Computed properties of Cu2InBi3 (Amm2)

Cu2InBi3 was derived from Ag2InBi3 (Amm2; itself made from Bi by substitution) by replacing Ag by Cu.

The geometry is from r2SCAN (VASP, 500 eV cutoff) under symmetry constraints. Values from PBEsol (GPAW) follow a separate relaxation.

Computing times, on virtual CPUs of a shared Intel Xeon server
Method | k-points | One run
r2SCAN (VASP) | 11×8×8 | not given
r2SCAN (GPAW) | 11×8×8 | 14 min on 8 CPUs
PBEsol (GPAW) | 11×8×8 | 3.4 min on 8 CPUs
One run is the wall time to compute the 6-atom cell from scratch, at fixed geometry with those k-points, plus any analysis of its bands, orbitals and charges, which differs between methods.

A machine-learned potential finds that this structure, once disturbed, distorts and gains at least 67 meV per atom. The density of states is a broadened average over interpolated bands, and can be 20% or more from the value at the Fermi level itself.

The crystal is orthorhombic (Amm2). Its primitive cell in fractional coordinates:
a, b, c = 3.317, 9.151, 9.151 Å; α, β, γ = 31.97°, 90°, 90°
Cu 0.5 0.5279 0.5279
Cu 0 0.6341 0.6341
In 0.5 0.1672 0.1672
Bi 0 0.0103 0.0103
Bi 0 0.3917 0.3917
Bi 0.5 0.7688 0.7688

Formation energy (eV/atom): r2SCAN gives 0.238, PBEsol gives 0.177
Volume per atom (Å³): r2SCAN gives 24.51, PBEsol gives 23.48
Density of states at E_F (states/eV per atom): r2SCAN gives 0.39, PBEsol gives 0.39

It has no band gap in r2SCAN. The machine-learned potential SevenNet-0 has no result, as it relaxes the parent to another structure.

In r2SCAN it is unstable against its elements.